Computed properties of NbFeAs (P-62m)

NbFeAs was modelled from NbMnAs (P-62m) by replacing Mn by Fe.

The geometry is from PBEsol (VASP, 500 eV cutoff) under symmetry constraints. Single-point runs followed with the hybrid HSE06 (our DFT code). Values from the machine-learned potential SevenNet-0 follow a separate relaxation.

Computing times, on virtual CPUs of a shared AMD EPYC server
Method | k-points | One run
PBEsol (VASP) | 5×5×8 | not given
v2-sregTM (VASP) | 5×5×8 | not given
r2SCAN (our DFT code) | 5×5×8 | 55 s on 1 CPU
HSE06 (our DFT code) | 5×5×8 | 1.7 min on 8 CPUs
HISS (our DFT code) | 5×5×8 | 1.9 min on 8 CPUs
SevenNet-0 | n/a | under 1 s on 1 CPU
PBEsol+DMFT (w2dynamics) | 12×8×8 | not given
One run is the wall time to compute the 9-atom cell from scratch, at fixed geometry with those k-points, plus any analysis of its bands, orbitals and charges, which differs between methods. DMFT's k-points and times are for primitive cells, which can have fewer atoms, and one run covers its bands and all the iterations of its loop.

The anisotropy is the energy with the spins across an axis, as a mean over such directions, less that with them along it. Here that axis is the crystal's main axis of symmetry. It is the spin-orbit part alone, with no dipolar or shape energy, for a perfectly ordered crystal at 0 K, from the magnetic force theorem on a finer k-mesh than the one listed (in the first method, 12×12×17). In tests on 17 metals, PBEsol gave the measured sign for 16, but came within a factor of two for only 10. HSE06 tends to make a metal's bands too wide and its moments too large, so a GGA is often nearer to measurement. Bulk NbFeAs was computed with parallel spins. At its relaxed geometry under PBEsol, one antiparallel start ends about 20 meV per magnetic atom lower, so the moment, gap and stability given are not the ground state's.

Property | PBEsol | HSE06 | SevenNet-0
Formation energy (eV/atom) | −0.505 | n/a | −0.421
Spin moment per atom (μB) | 0.16 | 0.88 | n/a
Volume per atom (Å³) | 13.72 | n/a | 14.31
Magnetocrystalline anisotropy (positive for an easy axis), in meV/atom | −0.013 | n/a | n/a

It has no band gap in PBEsol, and the states at the Fermi level are mainly Fe d and Nb d. It has none in HSE06 or HISS either. Dynamical mean-field theory (PBEsol+DMFT in w2dynamics; U = 6.6 eV and J = 0.82 eV on Fe d; U = 3 eV and J = 0.48 eV on Nb d; a static U of 2 eV on As p) describes the paramagnet at 600 K. Such results depend on U and J, and some true Mott insulators stay metals. The paramagnet is a metal whose quasiparticles are damped, so its mass enhancement is rough. It has a mass enhancement of 1.7 and no large unscreened d moment.

At 0 K, PBEsol in our DFT code finds no imaginary vibration at the zone centre.

{"space_group": "P-62m (No. 189)", "abc_angstrom": [6.195, 6.195, 3.714], "angles": [90, 90, 120], "sites": [["Fe", "3g", 0, 0.7535, 0.5], ["As", "1a", 0, 0, 0], ["As", "2d", 0.3333, 0.6667, 0.5], ["Nb", "3f", 0, 0.4156, 0]]}